Relaxed structures: Zn4SSe2Te

Films of Zn4SSe2Te with (11-20) faces were cut to different thicknesses. Each has the bulk's composition, and bare surfaces. Indices refer to the conventional cell of the ordered crystal (P3m1). The in-plane lattice was held at the bulk's, and all atoms relaxed.

Zn4SSe2Te (P3m1), relaxed in PBE (Quantum ESPRESSO):
{"group": "P3m1", "cell": {"a": 4.078, "c": 13.387}, "sites": [["S", "1a", 0, 0, 0.6805], ["Se", "1a", 0, 0, 0.1955], ["Se", "1b", "1/3", "2/3", 0.4421], ["Te", "1b", "1/3", "2/3", 0.9308], ["Zn", "1a", 0, 0, 0.0112], ["Zn", "1a", 0, 0, 0.504], ["Zn", "1b", "1/3", "2/3", 0.2565], ["Zn", "1b", "1/3", "2/3", 0.7311]]}

The (11-20) surface of Zn4SSe2Te (P3m1), 4.1 Å film, relaxed in PBE (Quantum ESPRESSO):
16
Lattice="13.3866 0 0 0 7.0629 0 0 0 15.0412" pbc="T T F"
Te 0.971 3.527 6.062
Se 7.63 3.63 6.349
Se 10.952 5.886 6.356
S 4.362 5.777 6.614
Zn 3.331 3.8 7.132
Zn 9.876 3.891 7.194
Zn 13.203 5.578 7.192
Zn 6.544 5.58 7.258
Zn 9.876 0.359 7.847
Zn 6.544 2.048 7.783
Zn 13.203 2.047 7.849
Zn 3.331 0.269 7.909
S 4.362 2.246 8.428
Se 7.63 0.098 8.693
Se 10.952 2.354 8.685
Te 0.971 7.059 8.979

The (11-20) surface of Zn4SSe2Te (P3m1), 6.1 Å film, relaxed in PBE (Quantum ESPRESSO):
24
Lattice="13.3866 0 0 0 7.0629 0 0 0 17.0824" pbc="T T F"
Te 0.951 3.335 6.142
Se 7.515 3.425 6.391
Se 10.818 5.999 6.37
S 4.326 5.931 6.563
Zn 13.131 5.516 6.803
Zn 3.345 3.903 6.985
Zn 9.795 3.907 6.954
Zn 6.521 5.524 6.976
Te 0.96 0 8.541
Se 7.596 0.033 8.541
S 4.312 2.379 8.541
Zn 6.734 2.441 8.541
Se 10.915 2.382 8.541
Zn 0.071 2.518 8.541
Zn 3.683 7.046 8.541
Zn 10.148 7.001 8.541
Zn 3.345 3.903 10.098
Zn 9.795 3.907 10.128
Zn 6.521 5.524 10.106
Zn 13.131 5.516 10.279
S 4.326 5.931 10.52
Se 7.515 3.425 10.691
Se 10.818 5.999 10.712
Te 0.951 3.335 10.94

The (11-20) surface of Zn4SSe2Te (P3m1), 8.2 Å film, relaxed in PBE (Quantum ESPRESSO):
32
Lattice="13.3866 0 0 0 7.0629 0 0 0 19.1236" pbc="T T F"
Te 0.969 3.386 6.003
Se 7.493 3.465 6.36
Se 10.817 5.962 6.37
S 4.3 5.884 6.657
Zn 13.124 5.486 6.866
Zn 9.747 3.915 7.029
Zn 3.292 3.866 7.087
Zn 6.488 5.505 7.11
Zn 13.375 2.46 8.28
Zn 6.71 2.397 8.426
Zn 3.632 0.008 8.539
Se 10.878 2.38 8.547
Zn 10.098 7.046 8.451
Te 0.93 0.005 8.576
Se 7.572 0.029 8.608
S 4.314 2.354 8.57
Te 0.93 3.537 10.548
Se 7.572 3.56 10.515
Zn 3.632 3.539 10.584
S 4.314 5.886 10.553
Se 10.878 5.911 10.576
Zn 10.098 3.514 10.672
Zn 6.71 5.929 10.697
Zn 13.375 5.992 10.844
Zn 3.292 0.335 12.037
Zn 6.488 1.974 12.014
Zn 9.747 0.384 12.095
Zn 13.124 1.954 12.258
S 4.3 2.353 12.466
Se 10.817 2.431 12.754
Se 7.493 6.996 12.764
Te 0.969 6.917 13.121

The (11-20) surface of Zn4SSe2Te (P3m1), 10.2 Å film, relaxed in PBE (Quantum ESPRESSO):
40
Lattice="13.3866 0 0 0 7.0629 0 0 0 21.1648" pbc="T T F"
Te 0.966 3.359 6.016
Se 7.465 3.439 6.402
Se 10.783 5.961 6.367
S 4.278 5.882 6.692
Zn 13.103 5.477 6.773
Zn 9.728 3.91 7.02
Zn 3.273 3.866 7.124
Zn 6.468 5.495 7.095
Zn 13.369 2.464 8.313
Te 0.934 0.013 8.432
Zn 6.687 2.403 8.497
Se 10.872 2.369 8.531
Zn 10.081 7.038 8.47
Se 7.565 0.041 8.56
S 4.295 2.35 8.626
Zn 3.624 7.057 8.6
Te 0.933 3.519 10.582
Se 7.539 3.536 10.582
Zn 10.054 3.537 10.582
Zn 3.624 3.564 10.582
S 4.338 5.899 10.582
Zn 6.728 5.917 10.582
Se 10.837 5.917 10.582
Zn 13.316 5.952 10.582
S 4.295 2.35 12.539
Se 7.565 0.041 12.605
Se 10.872 2.369 12.634
Zn 3.624 7.057 12.565
Te 0.934 0.013 12.733
Zn 6.687 2.403 12.668
Zn 10.081 7.038 12.695
Zn 13.369 2.464 12.852
Zn 3.273 3.866 14.04
Zn 9.728 3.91 14.144
Zn 6.468 5.495 14.07
Zn 13.103 5.477 14.392
S 4.278 5.882 14.472
Se 7.465 3.439 14.763
Se 10.783 5.961 14.798
Te 0.966 3.359 15.149
